Relaxed structures: YTiO3

In YTiO3, one O atom in 24 (4-fold site) was replaced by N or S. All runs used one cell of 40 atoms, in which the atoms and the lattice relaxed.

YTiO3 (Pnma), spin-polarized, relaxed in r2SCAN:
{"group": "Pnma", "cell": {"a": 5.709, "b": 7.595, "c": 5.305}, "sites": [["O", "4c", 0.0435, 0.75, 0.1228], ["O", "8d", 0.1926, 0.5574, 0.6905], ["Ti", "4a", 0, 0, 0], ["Y", "4c", 0.0752, 0.25, 0.476]]}

YTiO3 (Pnma), spin-polarized, relaxed in HSE06:
{"group": "Pnma", "cell": {"a": 5.699, "b": 7.592, "c": 5.314}, "sites": [["O", "4c", 0.0443, 0.75, 0.1238], ["O", "8d", 0.1901, 0.5583, 0.691], ["Ti", "4a", 0, 0, 0], ["Y", "4c", 0.0741, 0.25, 0.4765]]}

YTiO3 (Pnma), spin-polarized, relaxed in HSE12s:
{"group": "Pnma", "cell": {"a": 5.672, "b": 7.579, "c": 5.31}, "sites": [["O", "4c", 0.0443, 0.75, 0.1234], ["O", "8d", 0.1899, 0.5585, 0.6912], ["Ti", "4a", 0, 0, 0], ["Y", "4c", 0.073, 0.25, 0.4775]]}

N substituting for O (4-fold site) in YTiO3 (Pnma), 1 in 24, spin-polarized, relaxed in r2SCAN:
40
Lattice="-5.6767 0 -5.3117 5.6673 0 -5.3016 -0.0047 -7.6359 -5.3067" pbc="T T T"
O -1.108 -7.204 -14.276
Y 0.404 -5.727 -13.404
Ti 2.816 -7.574 -13.22
O -0.228 -5.727 -11.238
Ti -0.002 -3.816 -10.618
Y -2.421 -5.727 -10.473
Y 3.231 -5.727 -10.507
O 0.222 -1.906 -9.984
O -3.928 -7.234 -9.613
O 1.724 -7.19 -9.592
O 1.724 -4.264 -9.592
O -3.928 -4.22 -9.613
O -1.104 -7.228 -8.982
O -1.104 -4.226 -8.982
O 4.569 -4.25 -8.965
O -2.601 -1.891 -8.596
O 3.071 -1.927 -8.591
Y 0.389 -5.727 -8.063
Ti 2.822 -7.632 -7.959
Ti 2.822 -3.822 -7.959
Ti -2.852 -3.88 -7.918
Y -0.439 -1.91 -7.847
N -2.992 -5.727 -7.448
O 2.577 -5.727 -7.295
O -4.565 -3.352 -6.954
O 1.069 -3.397 -6.957
O 1.107 -0.466 -6.949
O -1.766 -3.36 -6.327
O 3.933 -3.386 -6.323
O 3.906 -0.458 -6.322
O -1.739 -0.432 -6.328
O -0.224 -5.727 -5.91
Y -3.256 -1.871 -5.4
Y 2.416 -1.947 -5.395
Ti -0.011 -3.812 -5.309
Ti 0.002 -0.002 -5.311
Ti 5.661 -0.006 -5.304
O 0.226 -1.912 -4.677
Y -0.434 -1.907 -2.54
O 1.074 -0.421 -1.65

N substituting for O (4-fold site) in YTiO3 (Pnma), 1 in 24, spin-polarized, relaxed in PBEsol:
40
Lattice="-5.6173 0 -5.2602 5.6222 0 -5.2654 0.0024 -7.6131 -5.2628" pbc="T T T"
O -1.106 -7.185 -14.154
Y 0.409 -5.71 -13.266
Ti 2.811 -7.564 -13.124
O -0.228 -5.71 -11.117
Y 3.203 -5.71 -10.451
Ti 0.01 -3.807 -10.532
Y -2.408 -5.71 -10.355
O 0.244 -1.908 -9.923
O -3.919 -7.221 -9.539
O 1.699 -7.172 -9.521
O -3.919 -4.199 -9.539
O 1.699 -4.247 -9.521
O -1.091 -7.213 -8.905
O -1.091 -4.207 -8.905
O 4.511 -4.235 -8.893
O -2.564 -1.884 -8.511
O 3.056 -1.923 -8.513
Y 0.38 -5.71 -7.978
Ti 2.808 -7.6 -7.896
Ti -2.811 -3.855 -7.859
Ti 2.808 -3.82 -7.896
Y -0.411 -1.906 -7.8
N -2.964 -5.71 -7.4
O 2.553 -5.71 -7.241
O 1.099 -3.383 -6.902
O -4.507 -3.349 -6.893
O 1.113 -0.457 -6.895
O 3.928 -3.379 -6.273
O -1.696 -3.349 -6.261
O 3.923 -0.457 -6.264
O -1.692 -0.427 -6.27
O -0.21 -5.71 -5.824
Y -3.207 -1.877 -5.358
Y 2.413 -1.929 -5.36
Ti -0.004 -3.8 -5.264
Ti 0.007 0 -5.27
Ti 5.615 -0.007 -5.266
O 0.242 -1.898 -4.66
Y -0.414 -1.9 -2.537
O 1.097 -0.424 -1.639

N substituting for O (4-fold site) in YTiO3 (Pnma), 1 in 24, spin-polarized, relaxed in HSE06:
40
Lattice="-5.6696 0 -5.3256 5.6503 0 -5.3049 -0.0097 -7.6358 -5.3152" pbc="T T T"
O -1.098 -7.199 -14.309
Y 0.378 -5.727 -13.417
Ti 2.793 -7.56 -13.235
O -0.244 -5.727 -11.273
Ti -0.011 -3.814 -10.632
Y -2.426 -5.727 -10.507
Y 3.217 -5.727 -10.515
O 0.219 -1.91 -9.987
O -3.905 -7.231 -9.619
O 1.726 -7.183 -9.608
O 1.726 -4.271 -9.608
O -3.905 -4.223 -9.619
O -1.104 -7.219 -8.996
O 4.571 -4.255 -8.984
O -1.104 -4.235 -8.996
O -2.595 -1.889 -8.614
O 3.065 -1.929 -8.604
Y 0.372 -5.727 -8.081
Ti 2.806 -3.818 -7.968
Ti -2.858 -3.893 -7.93
Y -0.443 -1.905 -7.861
N -2.993 -5.727 -7.462
O 2.564 -5.727 -7.308
O -4.572 -3.352 -6.972
O 1.041 -3.391 -6.959
O 1.088 -0.466 -6.962
O -1.791 -3.357 -6.356
O 3.905 -3.382 -6.326
O 3.869 -0.461 -6.345
O -1.755 -0.436 -6.336
O -0.243 -5.727 -5.944
Y -3.249 -1.869 -5.399
Y 2.411 -1.949 -5.389
Ti -0.013 -3.813 -5.319
Ti -0.001 -0.004 -5.316
Ti 5.647 -0.005 -5.309
O 0.229 -1.908 -4.672
Ti 2.816 0.001 -2.652
Y -0.433 -1.912 -2.546
O 1.051 -0.427 -1.644

N substituting for O (4-fold site) in YTiO3 (Pnma), 1 in 24, spin-polarized, relaxed in HSE12s:
40
Lattice="-5.6432 0 -5.3176 5.6264 0 -5.2995 -0.0084 -7.6231 -5.3086" pbc="T T T"
O -1.089 -7.184 -14.297
Y 0.37 -5.717 -13.393
Ti 2.782 -7.548 -13.22
O -0.243 -5.717 -11.257
Ti -0.008 -3.807 -10.619
Y -2.419 -5.717 -10.492
Y 3.201 -5.717 -10.505
O 0.223 -1.907 -9.977
O -3.884 -7.218 -9.602
O 1.723 -7.17 -9.593
O 1.723 -4.265 -9.593
O -3.884 -4.216 -9.602
O -1.095 -7.207 -8.985
O 4.554 -4.25 -8.98
O -1.095 -4.227 -8.985
O -2.581 -1.889 -8.6
O 3.054 -1.922 -8.591
Y 0.365 -5.717 -8.066
Ti 2.797 -7.622 -7.958
Ti 2.797 -3.813 -7.958
Ti -2.845 -3.886 -7.921
Y -0.433 -1.906 -7.857
N -2.975 -5.717 -7.456
O 2.554 -5.717 -7.299
O -4.553 -3.346 -6.962
O 1.082 -0.466 -6.953
O 1.037 -3.384 -6.945
O -1.783 -3.35 -6.35
O 3.887 -3.374 -6.322
O 3.852 -0.461 -6.341
O -1.748 -0.438 -6.331
O -0.243 -5.717 -5.936
Y -3.227 -1.867 -5.39
Y 2.408 -1.945 -5.381
Ti -0.012 -3.806 -5.312
Ti 0 -0.005 -5.31
Ti 5.623 -0.005 -5.303
O 0.231 -1.905 -4.668
Y -0.424 -1.905 -2.549
O 1.045 -0.428 -1.637

S substituting for O (4-fold site) in YTiO3 (Pnma), 1 in 24, spin-polarized, relaxed in r2SCAN:
40
Lattice="-5.6672 0 -5.385 5.6427 0 -5.359 -0.0123 -7.8252 -5.372" pbc="T T T"
O -1.111 -7.4 -14.403
Y 0.343 -5.869 -13.607
O -0.296 -5.869 -11.451
Ti -0.017 -7.811 -10.762
Ti -0.017 -3.927 -10.762
Y -2.46 -5.869 -10.656
Y 3.246 -5.869 -10.156
O 0.212 -1.943 -10.116
O -3.932 -7.425 -9.726
O -3.932 -4.312 -9.726
O 1.653 -7.366 -9.649
O 1.653 -4.372 -9.649
O -1.101 -7.427 -9.157
O -1.101 -4.311 -9.157
O 4.556 -4.338 -9.018
O 3.057 -2.057 -8.785
O -2.598 -1.856 -8.798
Y 0.255 -5.869 -8.102
Ti -2.84 -3.725 -8.147
Ti 2.815 -0.188 -8.134
Ti 2.756 -3.886 -8.014
Y -0.41 -1.915 -7.964
Ti -2.899 -0.026 -8.027
O 2.51 -5.869 -7.437
S -2.857 -5.869 -7.288
O 1.05 -3.472 -7.029
O -4.545 -3.363 -7.018
O 1.11 -0.55 -7.005
O -1.684 -3.263 -6.516
O 3.971 -0.649 -6.503
O 3.889 -3.503 -6.412
O -1.766 -0.41 -6.425
O -0.204 -5.869 -5.86
Y 2.399 -1.975 -5.535
Y -3.256 -1.938 -5.548
Ti -0.036 -3.865 -5.394
Ti 5.619 -0.048 -5.381
O 0.224 -1.97 -4.744
Y -0.398 -1.998 -2.592
O 1.062 -0.441 -1.657

S substituting for O (4-fold site) in YTiO3 (Pnma), 1 in 24, spin-polarized, relaxed in PBEsol:
40
Lattice="-5.6151 0 -5.3398 5.5925 0 -5.3157 -0.0113 -7.7767 -5.3278" pbc="T T T"
O -1.116 -7.36 -14.284
Y 0.339 -5.833 -13.483
O -0.292 -5.833 -11.335
Ti -0.015 -7.772 -10.677
Ti -0.015 -3.893 -10.677
Y -2.449 -5.833 -10.564
Y 3.195 -5.833 -10.062
O 0.227 -1.953 -10.044
O -3.936 -7.394 -9.675
O -3.936 -4.271 -9.675
O 1.599 -7.328 -9.573
O 1.599 -4.338 -9.573
O -1.133 -7.377 -9.081
O -1.133 -4.288 -9.081
O 4.499 -4.305 -8.944
O 3.06 -2.048 -8.7
O -2.544 -1.841 -8.712
Ti -2.824 -3.698 -8.087
Ti 2.78 -0.19 -8.075
Y 0.216 -5.833 -8.033
Ti -2.88 -0.028 -7.952
Ti 2.724 -3.86 -7.94
Y -0.394 -1.89 -7.905
O 2.497 -5.833 -7.412
S -2.807 -5.833 -7.241
O -4.466 -3.362 -6.967
O 1.07 -3.442 -6.964
O 1.138 -0.526 -6.955
O -1.631 -3.247 -6.445
O 3.973 -0.642 -6.433
O -1.712 -0.399 -6.36
O 3.892 -3.489 -6.348
O -0.221 -5.833 -5.794
Y 2.392 -1.969 -5.478
Y -3.212 -1.919 -5.49
Ti -0.051 -3.851 -5.36
Ti 5.553 -0.037 -5.348
O 0.238 -1.936 -4.716
Y -0.383 -1.998 -2.578
O 1.082 -0.446 -1.636

S substituting for O (4-fold site) in YTiO3 (Pnma), 1 in 24, spin-polarized, relaxed in HSE06:
40
Lattice="-5.6363 0 -5.3899 5.6185 0 -5.3708 -0.0089 -7.8727 -5.3803" pbc="T T T"
O -1.094 -7.423 -14.431
Y 0.329 -5.904 -13.605
O -0.307 -5.904 -11.473
Ti -0.005 -7.858 -10.777
Ti -0.005 -3.951 -10.777
Y -2.448 -5.904 -10.678
Y 3.232 -5.904 -10.178
O 0.226 -1.924 -10.125
O -3.892 -7.457 -9.717
O -3.892 -4.352 -9.717
O 1.663 -7.391 -9.648
O 1.663 -4.418 -9.648
O -1.078 -7.459 -9.187
O -1.078 -4.35 -9.187
O 4.543 -4.386 -9.041
O 3.051 -2.074 -8.808
O -2.576 -1.862 -8.817
Ti -2.817 -3.751 -8.159
Y 0.258 -5.904 -8.112
Ti 2.81 -0.185 -8.15
Ti 2.75 -3.915 -8.037
Y -0.393 -1.929 -7.983
O 2.49 -5.904 -7.432
S -2.846 -5.904 -7.294
O 1.035 -3.483 -7.04
O -4.534 -3.364 -7.005
O 1.093 -0.572 -6.995
O -1.685 -3.271 -6.549
O 3.942 -0.665 -6.54
O 3.862 -3.51 -6.439
O -1.766 -0.426 -6.448
O -0.192 -5.904 -5.871
Y -3.226 -1.933 -5.554
Y 2.401 -2.004 -5.544
Ti -0.031 -3.889 -5.4
Ti 5.596 -0.047 -5.391
O 0.235 -2.012 -4.744
Ti 2.759 -0.022 -2.656
Y -0.384 -2.007 -2.602
O 1.044 -0.453 -1.66

S substituting for O (4-fold site) in YTiO3 (Pnma), 1 in 24, spin-polarized, relaxed in HSE12s:
40
Lattice="-5.6088 0 -5.3792 5.5925 0 -5.3615 -0.0082 -7.877 -5.3703" pbc="T T T"
O -1.091 -7.422 -14.411
Y 0.315 -5.908 -13.571
O -0.313 -5.908 -11.447
Ti -0.003 -7.866 -10.757
Ti -0.003 -3.949 -10.758
Y -2.446 -5.908 -10.658
Y 3.213 -5.908 -10.167
O 0.231 -1.924 -10.107
O -3.877 -7.459 -9.694
O -3.877 -4.357 -9.694
O 1.658 -7.392 -9.627
O 1.658 -4.424 -9.627
O -1.076 -7.458 -9.174
O -1.076 -4.357 -9.174
O 4.518 -4.394 -9.032
O 3.042 -2.072 -8.789
O -2.558 -1.866 -8.797
Y 0.252 -5.908 -8.097
Ti -2.804 -3.753 -8.144
Ti 2.797 -0.186 -8.135
Ti 2.74 -3.919 -8.023
Y -0.383 -1.934 -7.971
O 2.477 -5.908 -7.42
S -2.836 -5.908 -7.283
O 1.035 -3.479 -7.026
O -4.511 -3.361 -6.985
O 1.09 -0.577 -6.976
O -1.675 -3.27 -6.54
O 3.926 -0.668 -6.531
O 3.847 -3.507 -6.431
O -1.754 -0.431 -6.44
O -0.189 -5.908 -5.86
Y 2.399 -2.009 -5.529
Y -3.202 -1.929 -5.538
Ti -0.031 -3.893 -5.39
Ti 5.57 -0.045 -5.381
O 0.239 -2.015 -4.736
Ti 2.748 -0.02 -2.653
Y -0.375 -2.005 -2.601
O 1.043 -0.46 -1.655
